K3Mo2OBr10 (I4/mmm)

K3Mo2OBr10 was built from K3Re2OBr10 (I4/mmm; itself made from Cs3Re2OCl10 by substitution) by replacing Re by Mo.

How was it computed?
We optimised the atoms and lattice with plane-wave PBEsol in VASP, keeping the symmetry. For comparison we relaxed it with the machine-learned potential MACE-MPA-0.

Computing times, on virtual CPUs of a shared server
Method | k-points | One run
PBEsol (VASP) | 5×5×5 | 3.5 min on 16 CPUs
MACE-MPA-0 | n/a | under 1 s on 1 CPU
One run is the wall time to compute the 16-atom cell from scratch, at fixed geometry with those k-points, plus any analysis of its bands, orbitals and charges, which differs between methods.

A machine-learned potential finds that this structure, once disturbed, distorts and gains at least 9 meV per atom. PBEsol often misses the gap of magnetic compounds like this one. The formation energy's elemental references include the Br2 molecule. Bulk K3Mo2OBr10 was computed with parallel spins. At its relaxed geometry under PBEsol, one antiparallel start ends about 165 meV per magnetic atom higher, and no other order was tried.

Where are the atoms?
data_K3Mo2OBr10
_symmetry_space_group_name_H-M 'I4/mmm'
_symmetry_Int_Tables_number 139
_cell_length_a 7.3
_cell_length_b 7.3
_cell_length_c 18.163
_cell_angle_alpha 90
_cell_angle_beta 90
_cell_angle_gamma 90
loop_
_atom_site_label
_atom_site_fract_x
_atom_site_fract_y
_atom_site_fract_z
O1 0 0 0
K1 0 0.5 0.25
K2 0 0 0.5
Br1 0 0 0.2442
Br2 0.2431 0.2431 0.11
Mo1 0 0 0.1016

What does the calculation predict?
Property | Method and value
Formation energy (eV/atom) | PBEsol gives −1.268
Spin moment per atom (μB) | PBEsol gives 0.19
Volume per atom (Å³) | PBEsol gives 30.25, MACE-MPA-0 gives 33.39
Bulk modulus (GPa) | MACE-MPA-0 gives 12

It has no band gap in PBEsol, and the states at the Fermi level are mainly Mo d and Br p.

What is known of its stability?
At 0 K, MACE-MPA-0 finds it unstable, with imaginary vibration at the zone centre (down to 325i cm⁻¹).